Relaxed structures: ZnGa2S4

In ZnGa2S4, one Zn atom in 4 was replaced by Ag, Cd or Au. All runs used one cell of 28 atoms, in which the atoms and the lattice relaxed.

ZnGa2S4 (P-42m), relaxed in r2SCAN:
{"group": "P-42m", "cell": {"a": 5.19, "c": 5.384}, "sites": [["Ga", "2f", 0, 0.5, 0.5], ["S", "4n", 0.2622, 0.2622, 0.2451], ["Zn", "1a", 0, 0, 0]]}

ZnGa2S4 (P-42m), relaxed in r2SCAN+D3(BJ):
{"group": "P-42m", "cell": {"a": 5.162, "c": 5.342}, "sites": [["Ga", "2f", 0, 0.5, 0.5], ["S", "4n", 0.2635, 0.2635, 0.2433], ["Zn", "1a", 0, 0, 0]]}

ZnGa2S4 (P-42m), relaxed in HISS:
{"group": "P-42m", "cell": {"a": 5.169, "c": 5.391}, "sites": [["Ga", "2f", 0, 0.5, 0.5], ["S", "4n", 0.2611, 0.2611, 0.2485], ["Zn", "1a", 0, 0, 0]]}

Ag substituting for Zn in ZnGa2S4 (P-42m), 1 in 4, spin-polarized, relaxed in r2SCAN:
{"group": "I-42m", "cell": {"a": 10.341, "c": 11.038}, "sites": [["Ag", "2a", 0, 0, 0], ["Ga", "16j", 0.0018, 0.2522, 0.2533], ["S", "8i", 0.1308, 0.1308, 0.623], ["S", "8i", 0.1365, 0.1365, 0.1324], ["S", "16j", 0.1277, 0.3677, 0.8773], ["Zn", "2b", 0, 0, 0.5], ["Zn", "4c", 0, 0.5, 0]]}

Ag substituting for Zn in ZnGa2S4 (P-42m), 1 in 4, spin-polarized, relaxed in PBEsol:
{"group": "I-42m", "cell": {"a": 10.27, "c": 10.898}, "sites": [["Ag", "2a", 0, 0, 0], ["Ga", "16j", 0.0021, 0.252, 0.2525], ["S", "8i", 0.1322, 0.1322, 0.6211], ["S", "8i", 0.138, 0.138, 0.1284], ["S", "16j", 0.1296, 0.3661, 0.8798], ["Zn", "2b", 0, 0, 0.5], ["Zn", "4c", 0, 0.5, 0]]}

Ag substituting for Zn in ZnGa2S4 (P-42m), 1 in 4, spin-polarized, relaxed in r2SCAN+D3(BJ):
{"group": "I-42m", "cell": {"a": 10.286, "c": 10.944}, "sites": [["Ag", "2a", 0, 0, 0], ["Ga", "16j", 0.0018, 0.2521, 0.253], ["S", "8i", 0.1314, 0.1314, 0.6222], ["S", "8i", 0.1374, 0.1374, 0.1311], ["S", "16j", 0.1285, 0.367, 0.8783], ["Zn", "2b", 0, 0, 0.5], ["Zn", "4c", 0, 0.5, 0]]}

Cd substituting for Zn in ZnGa2S4 (P-42m), 1 in 4, relaxed in r2SCAN:
{"group": "I-42m", "cell": {"a": 10.404, "c": 10.957}, "sites": [["Cd", "2a", 0, 0, 0], ["Ga", "16j", 0.0011, 0.2519, 0.2535], ["S", "8i", 0.1298, 0.1298, 0.6231], ["S", "8i", 0.1391, 0.1391, 0.132], ["S", "16j", 0.1277, 0.3681, 0.8772], ["Zn", "2b", 0, 0, 0.5], ["Zn", "4c", 0, 0.5, 0]]}

Cd substituting for Zn in ZnGa2S4 (P-42m), 1 in 4, relaxed in PBEsol:
{"group": "I-42m", "cell": {"a": 10.342, "c": 10.818}, "sites": [["Cd", "2a", 0, 0, 0], ["Ga", "16j", 0.0011, 0.2518, 0.2531], ["S", "8i", 0.1313, 0.1313, 0.6209], ["S", "8i", 0.1409, 0.1409, 0.1288], ["S", "16j", 0.1295, 0.3666, 0.8797], ["Zn", "2b", 0, 0, 0.5], ["Zn", "4c", 0, 0.5, 0]]}

Cd substituting for Zn in ZnGa2S4 (P-42m), 1 in 4, relaxed in r2SCAN+D3(BJ):
{"group": "I-42m", "cell": {"a": 10.35, "c": 10.865}, "sites": [["Cd", "2a", 0, 0, 0], ["Ga", "16j", 0.0011, 0.2519, 0.2534], ["S", "8i", 0.1304, 0.1304, 0.6223], ["S", "8i", 0.1399, 0.1399, 0.1308], ["S", "16j", 0.1285, 0.3674, 0.8782], ["Zn", "2b", 0, 0, 0.5], ["Zn", "4c", 0, 0.5, 0]]}

Cd substituting for Zn in ZnGa2S4 (P-42m), 1 in 4, relaxed in HISS:
{"group": "I-42m", "cell": {"a": 10.358, "c": 10.974}, "sites": [["Cd", "2a", 0, 0, 0], ["Ga", "16j", 0.001, 0.2518, 0.2533], ["S", "8i", 0.1294, 0.1294, 0.6249], ["S", "8i", 0.1379, 0.1379, 0.1331], ["S", "16j", 0.1273, 0.3688, 0.8755], ["Zn", "2b", 0, 0, 0.5], ["Zn", "4c", 0, 0.5, 0]]}

Cd substituting for Zn in ZnGa2S4 (P-42m), 1 in 4, relaxed in HSE06:
{"group": "I-42m", "cell": {"a": 10.427, "c": 11.052}, "sites": [["Cd", "2a", 0, 0, 0], ["Ga", "16j", 0.001, 0.2518, 0.2533], ["S", "8i", 0.1297, 0.1297, 0.6245], ["S", "8i", 0.1382, 0.1382, 0.1327], ["S", "16j", 0.1276, 0.3684, 0.8758], ["Zn", "2b", 0, 0, 0.5], ["Zn", "4c", 0, 0.5, 0]]}

Au substituting for Zn in ZnGa2S4 (P-42m), 1 in 4, spin-polarized, relaxed in r2SCAN:
{"group": "I-42m", "cell": {"a": 10.35, "c": 10.99}, "sites": [["Au", "2a", 0, 0, 0], ["Ga", "16j", 0.0011, 0.2519, 0.2532], ["S", "8i", 0.1311, 0.1311, 0.6226], ["S", "8i", 0.1353, 0.1353, 0.1312], ["S", "16j", 0.1283, 0.3677, 0.8774], ["Zn", "2b", 0, 0, 0.5], ["Zn", "4c", 0, 0.5, 0]]}

Au substituting for Zn in ZnGa2S4 (P-42m), 1 in 4, spin-polarized, relaxed in PBEsol:
{"group": "I-42m", "cell": {"a": 10.281, "c": 10.854}, "sites": [["Au", "2a", 0, 0, 0], ["Ga", "16j", 0.0015, 0.2519, 0.2524], ["S", "8i", 0.1324, 0.1324, 0.6208], ["S", "8i", 0.1371, 0.1371, 0.1274], ["S", "16j", 0.13, 0.3661, 0.88], ["Zn", "2b", 0, 0, 0.5], ["Zn", "4c", 0, 0.5, 0]]}

Au substituting for Zn in ZnGa2S4 (P-42m), 1 in 4, spin-polarized, relaxed in r2SCAN+D3(BJ):
{"group": "I-42m", "cell": {"a": 10.294, "c": 10.901}, "sites": [["Au", "2a", 0, 0, 0], ["Ga", "16j", 0.0011, 0.2519, 0.2531], ["S", "8i", 0.1317, 0.1317, 0.6218], ["S", "8i", 0.1363, 0.1363, 0.1301], ["S", "16j", 0.129, 0.367, 0.8784], ["Zn", "2b", 0, 0, 0.5], ["Zn", "4c", 0, 0.5, 0]]}
